Computed properties of Sn2Ge2C (Cm)

The starting structure is that of Ge (Fd-3m), with 1/5 of the Ge replaced by C and 2/5 of the Ge replaced by Sn in one ordered arrangement.

Method
The geometry is from r2SCAN (our DFT code, 500 eV cutoff) under symmetry constraints. Values from PBE (our DFT code) and the machine-learned potential PET-MAD-S 1.6 follow a separate relaxation.

Computing times, on virtual CPUs of a shared Intel Xeon (Granite Rapids) server
Method | k-points | One run
r2SCAN (our DFT code) | 8×8×8 | 3.3 min on 8 CPUs
r2SCAN (VASP) | 8×8×8 | not given
PBE (our DFT code) | 8×8×8 | 2.9 min on 6 CPUs
r2SCAN (our DFT code, second run) | 8×8×8 | 5.4 min on 2 CPUs
PET-MAD-S 1.6 | n/a | under 1 s on 1 CPU
One run is the wall time to compute the 10-atom cell from scratch, at fixed geometry with those k-points, plus any analysis of its bands, orbitals and charges, which differs between methods.

The density of states is a broadened average over interpolated bands, and can be 20% or more from the value at the Fermi level itself. The formation energy's elemental references include diamond-cubic C.

Structure
The crystal is monoclinic (Cm). Its primitive cell in POSCAR format:
Sn2Ge2C
1.0
0 -3.912 0
-6.477 1.956 0.0195
-1.7401 1.956 -8.6173
C Ge Sn
2 4 4
Direct
0.571 0.0193 0.1227
0.8138 0.6616 0.9661
0.9875 0.949 0.026
0.5977 0.855 0.3404
0.4274 0.2248 0.63
0.0118 0.2322 0.7913
0.2022 0.8719 0.5325
0.2304 0.6216 0.8393
0.7556 0.3608 0.1504
0.4026 0.4539 0.3512

Properties
Formation energy (eV/atom): r2SCAN gives 0.512, PBE gives 0.503, PET-MAD-S 1.6 gives 0.509
Bulk modulus (GPa): PET-MAD-S 1.6 gives 72
Density of states within 0.4 eV of E_F (states/eV per atom): r2SCAN gives 0.11, PBE gives 0.17

With 11×11×11 k-points in place of 8×8×8, r2SCAN gives a density of states within 0.4 eV of E_F of 0.14 states/eV per atom.

Stability
At 0 K, PET-MAD-S 1.6 finds no imaginary vibration in a supercell of 80 atoms. In r2SCAN it is unstable against its elements.